Relaxed structures: KAgZrF6

Hydrostatic pressure was applied to KAgZrF6. The atoms and the lattice relaxed at each pressure.

KAgZrF6 (P312), relaxed in SCAN+rVV10 (VASP):
{"group": "P312", "cell": {"a": 6.045, "c": 4.981}, "sites": [["Ag", "1d", "1/3", "2/3", 0.5], ["F", "6l", 0.3922, 0.0522, 0.7249], ["K", "1a", 0, 0, 0], ["Zr", "1f", "2/3", "1/3", 0.5]]}

KAgZrF6 (P312), relaxed in r2SCAN+rVV10 (our DFT code):
{"group": "P312", "cell": {"a": 6.055, "c": 5.017}, "sites": [["Ag", "1d", "1/3", "2/3", 0.5], ["F", "6l", 0.3927, 0.0531, 0.7234], ["K", "1a", 0, 0, 0], ["Zr", "1f", "2/3", "1/3", 0.5]]}

KAgZrF6 (P312), relaxed in HSE12+SOC (our DFT code):
{"group": "P312", "cell": {"a": 6.101, "c": 5.347}, "sites": [["Ag", "1d", "1/3", "2/3", 0.5], ["F", "6l", 0.3946, 0.0582, 0.7097], ["K", "1a", 0, 0, 0], ["Zr", "1f", "2/3", "1/3", 0.5]]}

KAgZrF6 (P312), at 5 GPa, relaxed in r2SCAN (our DFT code):
{"group": "P312", "cell": {"a": 6.036, "c": 4.454}, "sites": [["Ag", "1d", "1/3", "2/3", 0.5], ["F", "6l", 0.3923, 0.0488, 0.7438], ["K", "1a", 0, 0, 0], ["Zr", "1f", "2/3", "1/3", 0.5]]}

KAgZrF6 (P312), at 5 GPa, relaxed in PBEsol (our DFT code):
{"group": "P312", "cell": {"a": 5.975, "c": 4.542}, "sites": [["Ag", "1d", "1/3", "2/3", 0.5], ["F", "6l", 0.3915, 0.0482, 0.7418], ["K", "1a", 0, 0, 0], ["Zr", "1f", "2/3", "1/3", 0.5]]}

KAgZrF6 (P312), at 5 GPa, relaxed in SCAN+rVV10 (VASP):
{"group": "P312", "cell": {"a": 6.032, "c": 4.34}, "sites": [["Ag", "1d", "1/3", "2/3", 0.5], ["F", "6l", 0.3914, 0.0471, 0.7477], ["K", "1a", 0, 0, 0], ["Zr", "1f", "2/3", "1/3", 0.5]]}

KAgZrF6 (P312), at 5 GPa, relaxed in r2SCAN+rVV10 (our DFT code):
{"group": "P312", "cell": {"a": 6.034, "c": 4.359}, "sites": [["Ag", "1d", "1/3", "2/3", 0.5], ["F", "6l", 0.3916, 0.0477, 0.7469], ["K", "1a", 0, 0, 0], ["Zr", "1f", "2/3", "1/3", 0.5]]}

KAgZrF6 (P312), at 5 GPa, relaxed in HSE12+SOC (our DFT code):
{"group": "P312", "cell": {"a": 6.034, "c": 4.575}, "sites": [["Ag", "1d", "1/3", "2/3", 0.5], ["F", "6l", 0.3926, 0.052, 0.7375], ["K", "1a", 0, 0, 0], ["Zr", "1f", "2/3", "1/3", 0.5]]}

KAgZrF6 (P312), at 5 GPa, relaxed in HSE06 (VASP):
{"group": "P312", "cell": {"a": 6.051, "c": 4.567}, "sites": [["Ag", "1d", "1/3", "2/3", 0.5], ["F", "6l", 0.3926, 0.0514, 0.7383], ["K", "1a", 0, 0, 0], ["Zr", "1f", "2/3", "1/3", 0.5]]}

KAgZrF6 (P312), at 5 GPa, relaxed in LDA (CP2K):
{"group": "P312", "cell": {"a": 5.957, "c": 4.283}, "sites": [["Ag", "1d", "1/3", "2/3", 0.5], ["F", "6l", 0.3911, 0.0468, 0.7498], ["K", "1a", 0, 0, 0], ["Zr", "1f", "2/3", "1/3", 0.5]]}

KAgZrF6 (P312), at 10 GPa, relaxed in r2SCAN (our DFT code) (doubtful: two programs disagree under PBEsol):
{"group": "P312", "cell": {"a": 6.014, "c": 4.113}, "sites": [["Ag", "1d", "1/3", "2/3", 0.5], ["F", "6l", 0.3885, 0.045, 0.7533], ["K", "1a", 0, 0, 0], ["Zr", "1f", "2/3", "1/3", 0.5]]}

KAgZrF6 (P312), at 10 GPa, relaxed in PBEsol (our DFT code) (doubtful: two programs disagree under PBEsol):
{"group": "P312", "cell": {"a": 5.957, "c": 4.175}, "sites": [["Ag", "1d", "1/3", "2/3", 0.5], ["F", "6l", 0.3885, 0.0447, 0.753], ["K", "1a", 0, 0, 0], ["Zr", "1f", "2/3", "1/3", 0.5]]}

KAgZrF6 (P312), at 10 GPa, relaxed in SCAN+rVV10 (VASP):
{"group": "P312", "cell": {"a": 6.02, "c": 4.015}, "sites": [["Ag", "1d", "1/3", "2/3", 0.5], ["F", "6l", 0.3871, 0.0432, 0.7553], ["K", "1a", 0, 0, 0], ["Zr", "1f", "2/3", "1/3", 0.5]]}

KAgZrF6 (P312), at 10 GPa, relaxed in r2SCAN+rVV10 (our DFT code):
{"group": "P312", "cell": {"a": 6.017, "c": 4.034}, "sites": [["Ag", "1d", "1/3", "2/3", 0.5], ["F", "6l", 0.3874, 0.0439, 0.755], ["K", "1a", 0, 0, 0], ["Zr", "1f", "2/3", "1/3", 0.5]]}

KAgZrF6 (P312), at 10 GPa, relaxed in HSE12+SOC (our DFT code):
{"group": "P312", "cell": {"a": 6.0, "c": 4.21}, "sites": [["Ag", "1d", "1/3", "2/3", 0.5], ["F", "6l", 0.3898, 0.0478, 0.7491], ["K", "1a", 0, 0, 0], ["Zr", "1f", "2/3", "1/3", 0.5]]}

KAgZrF6 (P312), at 10 GPa, relaxed in HSE06 (VASP):
{"group": "P312", "cell": {"a": 6.019, "c": 4.211}, "sites": [["Ag", "1d", "1/3", "2/3", 0.5], ["F", "6l", 0.3896, 0.0472, 0.7494], ["K", "1a", 0, 0, 0], ["Zr", "1f", "2/3", "1/3", 0.5]]}

KAgZrF6 (P312), at 10 GPa, relaxed in LDA (CP2K):
{"group": "P312", "cell": {"a": 5.945, "c": 3.979}, "sites": [["Ag", "1d", "1/3", "2/3", 0.5], ["F", "6l", 0.3868, 0.043, 0.757], ["K", "1a", 0, 0, 0], ["Zr", "1f", "2/3", "1/3", 0.5]]}

KAgZrF6 (P312), at 20 GPa, relaxed in r2SCAN (our DFT code):
{"group": "P312", "cell": {"a": 6.044, "c": 3.58}, "sites": [["Ag", "1d", "1/3", "2/3", 0.5], ["F", "6l", 0.3795, 0.0383, 0.7593], ["K", "1a", 0, 0, 0], ["Zr", "1f", "2/3", "1/3", 0.5]]}

KAgZrF6 (P312), at 20 GPa, relaxed in PBEsol (our DFT code):
{"group": "P312", "cell": {"a": 6.004, "c": 3.594}, "sites": [["Ag", "1d", "1/3", "2/3", 0.5], ["F", "6l", 0.379, 0.0375, 0.7597], ["K", "1a", 0, 0, 0], ["Zr", "1f", "2/3", "1/3", 0.5]]}

KAgZrF6 (P312), at 20 GPa, relaxed in SCAN+rVV10 (VASP):
{"group": "P312", "cell": {"a": 6.067, "c": 3.478}, "sites": [["Ag", "1d", "1/3", "2/3", 0.5], ["F", "6l", 0.3778, 0.0367, 0.7601], ["K", "1a", 0, 0, 0], ["Zr", "1f", "2/3", "1/3", 0.5]]}

KAgZrF6 (P312), at 20 GPa, relaxed in r2SCAN+rVV10 (our DFT code):
{"group": "P312", "cell": {"a": 6.057, "c": 3.499}, "sites": [["Ag", "1d", "1/3", "2/3", 0.5], ["F", "6l", 0.378, 0.0372, 0.7597], ["K", "1a", 0, 0, 0], ["Zr", "1f", "2/3", "1/3", 0.5]]}

KAgZrF6 (P312), at 20 GPa, relaxed in HSE12+SOC (our DFT code):
{"group": "P312", "cell": {"a": 5.984, "c": 3.738}, "sites": [["Ag", "1d", "1/3", "2/3", 0.5], ["F", "6l", 0.3825, 0.0415, 0.7583], ["K", "1a", 0, 0, 0], ["Zr", "1f", "2/3", "1/3", 0.5]]}

KAgZrF6 (P312), at 20 GPa, relaxed in HSE06 (VASP):
{"group": "P312", "cell": {"a": 6.008, "c": 3.725}, "sites": [["Ag", "1d", "1/3", "2/3", 0.5], ["F", "6l", 0.3822, 0.0409, 0.7583], ["K", "1a", 0, 0, 0], ["Zr", "1f", "2/3", "1/3", 0.5]]}

KAgZrF6 (P312), at 20 GPa, relaxed in LDA (CP2K):
{"group": "P312", "cell": {"a": 6.001, "c": 3.437}, "sites": [["Ag", "1d", "1/3", "2/3", 0.5], ["F", "6l", 0.3769, 0.036, 0.7608], ["K", "1a", 0, 0, 0], ["Zr", "1f", "2/3", "1/3", 0.5]]}
